Relaxed structures: RuNb4VN6

In RuNb4VN6, every Ru atom was replaced by Zr or Hf. Each began in the structure of RuNb4VN6, and the atoms and the lattice relaxed within its symmetry.

ZrNb4VN6 (P3m1), held on the lattice of RuNb4VN6, relaxed in PBEsol (VASP):
{"group": "P3m1", "cell": {"a": 3.102, "c": 14.455}, "sites": [["N", "1a", 0, 0, 0.32], ["N", "1a", 0, 0, 0.8394], ["N", "1b", "1/3", "2/3", 0.0074], ["N", "1b", "1/3", "2/3", 0.4882], ["N", "1c", "2/3", "1/3", 0.1742], ["N", "1c", "2/3", "1/3", 0.67], ["Nb", "1a", 0, 0, 0.0911], ["Nb", "1b", "1/3", "2/3", 0.7541], ["Nb", "1c", "2/3", "1/3", 0.4044], ["Nb", "1c", "2/3", "1/3", 0.9231], ["V", "1b", "1/3", "2/3", 0.2487], ["Zr", "1a", 0, 0, 0.5793]]}
